Trigonal Ta4CP2N from first principles

This crystal was modelled from V4CP2N (P-3m1) by replacing V by Ta.

How was it computed?
Structure relaxed by r2SCAN in our DFT code. Also run on that structure: the hybrid HSE12 (our DFT code). Relaxed separately: PBEsol (our DFT code) and the machine-learned potential PET-OMat-S.

Computing times, on virtual CPUs of a shared AMD EPYC server
Method | k-points | One run
r2SCAN (our DFT code) | 13×13×3 | 25 s on 1 CPU
PBEsol (our DFT code) | 13×13×3 | 15 s on 1 CPU
r2SCAN+SOC (VASP) | 13×13×3 | not given
HSE06 (our DFT code) | 11×11×3 | 36 s on 4 CPUs
HSE12 (our DFT code) | 11×11×3 | 40 s on 4 CPUs
PET-OMat-S | n/a | under 1 s on 1 CPU
One run is the wall time to compute the 8-atom cell from scratch, at fixed geometry with those k-points, plus any analysis of its bands, orbitals and charges, which differs between methods.

The formation energy's elemental references include diamond-cubic C and orthorhombic P. HSE12 tends to make a metal's bands too wide and its moments too large, so a GGA is often nearer to measurement. HSE12 is a refit of the screened hybrid HSE06, with more exact exchange. The density of states is a broadened average over interpolated bands, and can be 20% or more from the value at the Fermi level itself.

Where are the atoms?
The crystal is trigonal (P-3m1). Its primitive cell in fractional coordinates:
a, b, c = 3.293, 3.293, 11.404 Å; α, β, γ = 90°, 90°, 120°
C 0 0 0
N 0 0 0.5
P 0.3333 0.6667 0.7473
P 0.6667 0.3333 0.2527
Ta 0.3333 0.6667 0.0998
Ta 0.6667 0.3333 0.9002
Ta 0.3333 0.6667 0.4028
Ta 0.6667 0.3333 0.5972

What is known of its stability?
At 0 K, PBEsol finds an imaginary vibration in a supercell of 400 atoms, which may only come from too few k-points.

What does the calculation predict?
Property | r2SCAN | PBEsol | PET-OMat-S | HSE12
Formation energy (eV/atom) | −0.836 | −0.863 | −0.771 | n/a
Volume per atom (Å³) | 13.38 | 13.12 | 13.51 | n/a
Bulk modulus (GPa) | n/a | 249 | 218 | n/a
Density of states at E_F (states/eV per atom) | 0.42 | 0.47 | n/a | 0.33
Shear modulus (GPa) | n/a | 125 | 103 | n/a
Debye temperature from elasticity (K) | n/a | 439 | 400 | n/a
Highest phonon at Γ (cm⁻¹) | n/a | 650 | 618 | n/a

It has no band gap in r2SCAN, and the states at the Fermi level are mainly Ta d. It has none in HSE06 or HSE12 either.